Relaxed structures: TiPd2Zn

The amount of Mn in TiPd2Zn was varied, by putting it in place of one Ti atom in cells of 32 and 16 atoms. In each cell the atoms and the lattice relaxed.

Mn substituting for Ti in TiPd2Zn (P4/mmm), 12.5% Mn, spin-polarized, relaxed in PBEsol (Quantum ESPRESSO):
{"group": "I4/mmm", "cell": {"a": 9.059, "c": 11.288}, "sites": [["Mn", "2a", 0, 0, 0], ["Pd", "16n", 0, 0.2482, 0.3751], ["Pd", "16n", 0, 0.2545, 0.1264], ["Ti", "2b", 0, 0, 0.5], ["Ti", "4c", 0, 0.5, 0], ["Ti", "8h", 0.2458, 0.2458, 0], ["Zn", "4d", 0, 0.5, 0.25], ["Zn", "4e", 0, 0, 0.246], ["Zn", "8f", 0.25, 0.25, 0.25]]}

Mn substituting for Ti in TiPd2Zn (P4/mmm), 25% Mn, spin-polarized, relaxed in PBEsol (Quantum ESPRESSO):
{"group": "I4/mmm", "cell": {"a": 6.388, "c": 11.307}, "sites": [["Mn", "2b", 0, 0, 0.5], ["Pd", "16m", 0.2446, 0.2446, 0.126], ["Ti", "2a", 0, 0, 0], ["Ti", "4c", 0, 0.5, 0], ["Zn", "4d", 0, 0.5, 0.25], ["Zn", "4e", 0, 0, 0.2551]]}
